Relaxed structures: NiO2

In a sheet of NiO2, one O atom in 24 was replaced by N, F or S. All runs used one cell of 36 atoms, in which the atoms and the in-plane lattice relaxed.

A sheet of NiO2, relaxed in HSE06:
36
Lattice="8.2758 4.778 0 -8.2758 4.778 0 0 0 14.8969" pbc="T T F"
O -1.379 0.796 6.518
O 1.379 0.796 6.518
O -5.517 3.185 6.518
O -2.759 3.185 6.518
O 0 3.185 6.518
O 2.759 3.185 6.518
O 5.517 3.185 6.518
O -4.138 5.574 6.518
O -1.379 5.574 6.518
O 1.379 5.574 6.518
O 4.138 5.574 6.518
O 0 7.963 6.518
Ni -2.759 1.593 7.448
Ni 0 1.593 7.448
Ni 2.759 1.593 7.448
Ni -6.897 3.982 7.448
Ni -4.138 3.982 7.448
Ni -1.379 3.982 7.448
Ni 1.379 3.982 7.448
Ni 4.138 3.982 7.448
Ni 6.897 3.982 7.448
Ni -2.759 6.371 7.448
Ni 0 6.371 7.448
Ni 2.759 6.371 7.448
O 0 0 8.379
O -4.138 2.389 8.379
O -1.379 2.389 8.379
O 1.379 2.389 8.379
O 4.138 2.389 8.379
O -5.517 4.778 8.379
O -2.759 4.778 8.379
O 0 4.778 8.379
O 2.759 4.778 8.379
O 5.517 4.778 8.379
O -1.379 7.167 8.379
O 1.379 7.167 8.379

A sheet of NiO2, relaxed in HISS:
36
Lattice="8.2271 4.7499 0 -8.2271 4.7499 0 0 0 14.8969" pbc="T T F"
O -1.371 0.792 6.53
O 1.371 0.792 6.53
O -5.485 3.167 6.53
O -2.742 3.167 6.53
O 0 3.167 6.53
O 2.742 3.167 6.53
O 5.485 3.167 6.53
O -4.114 5.542 6.53
O -1.371 5.542 6.53
O 1.371 5.542 6.53
O 4.114 5.542 6.53
O 0 7.917 6.53
Ni -2.742 1.583 7.448
Ni 0 1.583 7.448
Ni 2.742 1.583 7.448
Ni -6.856 3.958 7.448
Ni -4.114 3.958 7.448
Ni -1.371 3.958 7.448
Ni 1.371 3.958 7.448
Ni 4.114 3.958 7.448
Ni 6.856 3.958 7.448
Ni -2.742 6.333 7.448
Ni 0 6.333 7.448
Ni 2.742 6.333 7.448
O 0 0 8.366
O -4.114 2.375 8.366
O -1.371 2.375 8.366
O 1.371 2.375 8.366
O 4.114 2.375 8.366
O -5.485 4.75 8.366
O -2.742 4.75 8.366
O 0 4.75 8.366
O 2.742 4.75 8.366
O 5.485 4.75 8.366
O -1.371 7.125 8.366
O 1.371 7.125 8.366

N substituting for O in a sheet of NiO2, 1 in 24, spin-polarized, relaxed in r2SCAN:
36
Lattice="8.3418 4.8161 0 -8.3418 4.8161 0 0 0 14.8969" pbc="T T F"
O -1.391 0.803 6.521
O 1.391 0.803 6.521
O -5.532 3.194 6.496
O -2.775 3.209 6.511
O 0 3.245 6.496
O 2.775 3.209 6.511
O 5.532 3.194 6.496
O -4.175 5.615 6.511
O -1.391 5.624 6.511
O 1.391 5.624 6.511
O 4.175 5.615 6.511
O 0 8.026 6.521
Ni -4.166 4.009 7.447
Ni -1.389 4.02 7.447
Ni 1.389 4.02 7.447
Ni 4.166 4.009 7.447
Ni -2.787 6.419 7.447
Ni 2.787 6.419 7.447
Ni -2.782 1.606 7.453
Ni 0 1.621 7.467
Ni 2.782 1.606 7.453
Ni -6.938 4.006 7.467
Ni 6.938 4.006 7.467
Ni 0 6.42 7.453
N 0 0 8.281
O -4.168 2.406 8.388
O -1.393 2.421 8.392
O 1.393 2.421 8.392
O 4.168 2.406 8.388
O -5.549 4.812 8.392
O -2.781 4.816 8.39
O 0 4.82 8.388
O 2.781 4.816 8.39
O 5.549 4.812 8.392
O -1.4 7.215 8.392
O 1.4 7.215 8.392

N substituting for O in a sheet of NiO2, 1 in 24, spin-polarized, relaxed in PBEsol:
36
Lattice="8.3686 4.8316 0 -8.3686 4.8316 0 0 0 14.8969" pbc="T T F"
O -1.397 0.807 6.526
O 1.397 0.807 6.526
O -5.547 3.203 6.501
O -2.785 3.22 6.52
O 2.785 3.22 6.52
O 5.547 3.203 6.501
O 0 3.258 6.501
O -4.187 5.634 6.52
O -1.396 5.641 6.52
O 1.396 5.641 6.52
O 4.187 5.634 6.52
O 0 8.05 6.526
Ni -4.181 4.023 7.448
Ni -1.394 4.031 7.448
Ni 1.394 4.031 7.448
Ni 4.181 4.023 7.448
Ni -2.794 6.441 7.448
Ni 2.794 6.441 7.448
Ni -2.792 1.612 7.453
Ni 0 1.619 7.468
Ni 2.792 1.612 7.453
Ni -6.967 4.022 7.468
Ni 6.967 4.022 7.468
Ni 0 6.439 7.453
N 0 0 8.267
O -4.183 2.415 8.381
O -1.398 2.427 8.386
O 1.398 2.427 8.386
O 4.183 2.415 8.381
O -5.568 4.829 8.386
O -2.79 4.832 8.384
O 0 4.834 8.381
O 2.79 4.832 8.384
O 5.568 4.829 8.386
O -1.402 7.239 8.386
O 1.402 7.239 8.386

N substituting for O in a sheet of NiO2, 1 in 24, spin-polarized, relaxed in HSE06:
36
Lattice="8.2991 4.7915 0 -8.2991 4.7915 0 0 0 14.8969" pbc="T T F"
O -1.381 0.798 6.533
O 1.381 0.798 6.533
O -5.498 3.174 6.505
O -2.759 3.192 6.523
O 0 3.235 6.505
O 2.759 3.192 6.523
O 5.498 3.174 6.505
O -4.155 5.585 6.523
O -1.385 5.597 6.523
O 1.385 5.597 6.523
O 4.155 5.585 6.523
O 0 7.988 6.533
Ni -4.142 3.987 7.448
Ni -1.382 4.002 7.448
Ni 1.382 4.002 7.448
Ni 4.142 3.987 7.448
Ni -2.775 6.385 7.448
Ni 2.775 6.385 7.448
Ni -2.766 1.597 7.454
Ni 0 1.622 7.459
Ni 2.766 1.597 7.454
Ni -6.894 3.98 7.459
Ni 6.894 3.98 7.459
Ni 0 6.39 7.454
N 0 0 8.273
O -4.144 2.393 8.379
O -1.384 2.409 8.382
O 1.384 2.409 8.382
O 4.144 2.393 8.379
O -5.521 4.785 8.382
O -2.766 4.792 8.382
O 0 4.798 8.379
O 2.766 4.792 8.382
O 5.521 4.785 8.382
O -1.394 7.18 8.382
O 1.394 7.18 8.382

S substituting for O in a sheet of NiO2, 1 in 24, relaxed in HSE06:
36
Lattice="8.323 4.8053 0 -8.323 4.8053 0 0 0 14.8969" pbc="T T F"
O -5.518 3.186 6.469
O -2.762 3.191 6.488
O 0 3.239 6.469
O 2.762 3.191 6.488
O 5.518 3.186 6.469
O -4.179 5.602 6.488
O -1.383 5.623 6.488
O 1.383 5.623 6.488
O 4.179 5.602 6.488
O -1.358 0.784 6.593
O 1.358 0.784 6.593
O 0 8.043 6.593
Ni -2.774 1.602 7.438
Ni 2.774 1.602 7.438
Ni -4.15 3.997 7.407
Ni -1.386 4.018 7.407
Ni 1.386 4.018 7.407
Ni 4.15 3.997 7.407
Ni -2.786 6.401 7.407
Ni 0 6.407 7.438
Ni 2.786 6.401 7.407
Ni 0 1.654 7.492
Ni -6.89 3.978 7.492
Ni 6.89 3.978 7.492
O -4.161 2.402 8.338
O 4.161 2.402 8.338
O -2.774 4.805 8.335
O 0 4.806 8.338
O 2.774 4.805 8.335
O -1.407 2.452 8.371
O 1.407 2.452 8.371
O -5.496 4.797 8.371
O 5.496 4.797 8.371
O -1.42 7.166 8.371
O 1.42 7.166 8.371
S 0 0 8.886

S substituting for O in a sheet of NiO2, 1 in 24, relaxed in HISS:
36
Lattice="8.2747 4.7774 0 -8.2747 4.7774 0 0 0 14.8969" pbc="T T F"
O -5.481 3.164 6.481
O -2.745 3.173 6.502
O 0 3.226 6.481
O 2.745 3.173 6.502
O 5.481 3.164 6.481
O -4.154 5.569 6.502
O -1.375 5.591 6.502
O 1.375 5.591 6.502
O 4.154 5.569 6.502
O -1.351 0.78 6.602
O 1.351 0.78 6.602
O 0 7.995 6.602
Ni -2.758 1.593 7.438
Ni 2.758 1.593 7.438
Ni -4.126 3.973 7.409
Ni -1.378 3.995 7.409
Ni 1.378 3.995 7.409
Ni 4.126 3.973 7.409
Ni -2.771 6.364 7.409
Ni 0 6.37 7.438
Ni 2.771 6.364 7.409
Ni 0 1.645 7.488
Ni -6.85 3.955 7.488
Ni 6.85 3.955 7.488
O -4.136 2.388 8.327
O 4.136 2.388 8.327
O -2.758 4.777 8.325
O 0 4.779 8.327
O 2.758 4.777 8.325
O -1.397 2.436 8.359
O 1.397 2.436 8.359
O -5.466 4.769 8.359
O 5.466 4.769 8.359
O -1.411 7.126 8.359
O 1.411 7.126 8.359
S 0 0 8.865
